Relaxed structures: B3PAsSb

One point defect at a time was put into B3PAsSb: P-on-As antisite; Sb vacancy. The perfect cell has 36 atoms. Its lattice was held, and the atoms relaxed.

A neutral P-on-As antisite in B3PAsSb (Cm), 36-atom cell, relaxed in r2SCAN:
36
Lattice="-3.6145 -5.1386 -4.3937 3.6145 -5.1386 4.3937 -4.1471 0 8.8009" pbc="T T T"
P -3.652 -5.135 -0.372
B -5.554 -5.141 0.099
P -0.491 -8.564 1.119
As -0.497 -5.15 1.119
As -0.497 -1.701 1.119
B -2.48 -8.564 1.262
B -2.567 -5.132 1.261
Sb -3.102 -6.854 2.545
Sb -3.102 -3.426 2.558
B 0.322 -8.564 2.95
B 0.356 -5.137 3.019
B 0.356 -1.715 3.019
P -0.038 -6.855 4.022
P -0.009 -3.426 4.046
P -5.725 -5.131 4.06
B -1.94 -6.849 4.493
B -7.643 -5.076 4.543
B -1.922 -3.426 4.505
As -2.567 -8.564 5.517
As -2.564 -5.139 5.519
As -2.564 -1.712 5.519
B 1.047 -6.858 5.654
B -4.632 -5.141 5.682
Sb 0.512 -5.136 6.939
Sb -5.196 -3.426 6.95
Sb -5.182 -6.86 6.968
B -1.711 -8.564 7.428
B -1.72 -5.139 7.423
B -1.72 -1.713 7.423
P -2.11 -3.426 8.438
P -2.111 -6.86 8.454
B -4.029 -6.915 8.937
B -4.02 -3.426 8.891
B -1.017 -6.849 10.076
B -1.025 -3.426 10.065
Sb -1.568 -5.13 11.362

A neutral P-on-As antisite in B3PAsSb (Cm), 36-atom cell, relaxed in PBEsol:
36
Lattice="-3.5997 -5.1153 -4.375 3.5997 -5.1153 4.375 -4.1296 0 8.7631" pbc="T T T"
P -3.637 -5.111 -0.374
B -5.531 -5.118 0.099
P -0.487 -8.525 1.114
As -0.494 -5.127 1.114
As -0.494 -1.693 1.114
B -2.467 -8.525 1.252
B -2.555 -5.109 1.251
Sb -3.091 -6.823 2.535
Sb -3.09 -3.41 2.55
B 0.316 -8.525 2.939
B 0.352 -5.113 3.009
B 0.352 -1.707 3.009
P -0.037 -6.825 4.001
P -5.701 -5.108 4.041
P -0.008 -3.41 4.027
B -1.931 -6.818 4.474
B -7.61 -5.051 4.526
B -1.912 -3.41 4.487
As -2.555 -8.525 5.493
As -2.552 -5.116 5.496
As -2.552 -1.704 5.496
B 1.045 -6.827 5.626
B -4.611 -5.118 5.655
Sb -5.161 -6.829 6.941
Sb 0.509 -5.112 6.91
Sb -5.178 -3.41 6.922
B -1.706 -8.525 7.398
B -1.715 -5.116 7.394
B -1.715 -1.704 7.394
P -2.102 -6.828 8.416
P -2.101 -3.41 8.399
B -4.011 -6.884 8.901
B -4.002 -3.41 8.854
B -1.011 -6.817 10.03
B -1.019 -3.41 10.019
Sb -1.562 -5.107 11.317

A neutral Sb vacancy in B3PAsSb (Cm), 36-atom cell, spin-polarized, relaxed in r2SCAN:
35
Lattice="-3.6145 -5.1386 -4.3937 3.6145 -5.1386 4.3937 -4.1471 0 8.8009" pbc="T T T"
P -3.647 -5.1 -0.351
B -5.549 -5.142 0.107
As -0.501 -8.564 1.114
As -0.501 -5.101 1.131
As -0.501 -1.751 1.131
B -2.527 -5.111 1.217
Sb -3.116 -6.763 2.574
B 0.359 -8.564 2.999
B 0.366 -5.138 3.03
B 0.366 -1.713 3.03
P -0.033 -6.89 4.043
P -5.714 -5.126 4.04
P -0.04 -3.426 4.046
B -1.934 -6.849 4.501
B -7.638 -5.14 4.5
B -1.859 -3.426 4.623
As -2.546 -8.564 5.523
As -2.564 -5.129 5.495
As -2.564 -1.723 5.495
B 1.087 -6.879 5.611
B -4.632 -5.133 5.665
B 1.048 -3.426 5.685
Sb -5.18 -6.85 6.947
Sb 0.498 -5.227 6.967
Sb -5.179 -3.426 6.953
B -1.72 -5.152 7.415
B -1.72 -1.699 7.415
B -1.896 -8.564 7.453
P -2.1 -6.865 8.433
P -2.09 -3.426 8.425
B -4.023 -6.85 8.894
B -3.991 -3.426 8.885
B -1.018 -6.857 10.058
B -1.015 -3.426 10.054
Sb -1.566 -5.14 11.341

A neutral Sb vacancy in B3PAsSb (Cm), 36-atom cell, spin-polarized, relaxed in PBEsol (doubtful: this method may have relaxed the cell to another structure than the given one):
35
Lattice="-3.5997 -5.1153 -4.375 3.5997 -5.1153 4.375 -4.1296 0 8.7631" pbc="T T T"
P -3.62 -5.025 -0.354
B -5.522 -5.12 0.076
As -0.531 -8.525 1.066
As -0.502 -5.036 1.129
As -0.502 -1.784 1.129
B -2.542 -4.457 1.243
B -2.542 -2.363 1.243
Sb -3.076 -6.571 2.507
B 0.322 -8.525 2.92
B 0.367 -5.135 3.044
B 0.367 -1.685 3.044
P -0.02 -6.911 4.021
P -5.719 -5.109 4.027
P -0.031 -3.41 4.019
B -1.922 -6.816 4.451
B -7.645 -5.143 4.488
B -1.812 -3.41 4.715
As -2.532 -8.525 5.469
As -2.557 -5.13 5.482
As -2.557 -1.691 5.482
B -4.621 -5.105 5.639
B 1.011 -3.41 5.693
Sb -5.167 -6.813 6.916
Sb 0.524 -5.365 6.882
Sb -5.156 -3.41 6.938
B -1.934 -8.525 7.429
B -1.674 -5.141 7.39
B -1.674 -1.679 7.39
P -2.119 -6.826 8.402
P -2.017 -3.41 8.367
B -3.892 -3.41 8.847
B -4.045 -6.793 8.863
B -1.021 -6.831 10.014
B -0.997 -3.41 10.021
Sb -1.568 -5.122 11.291
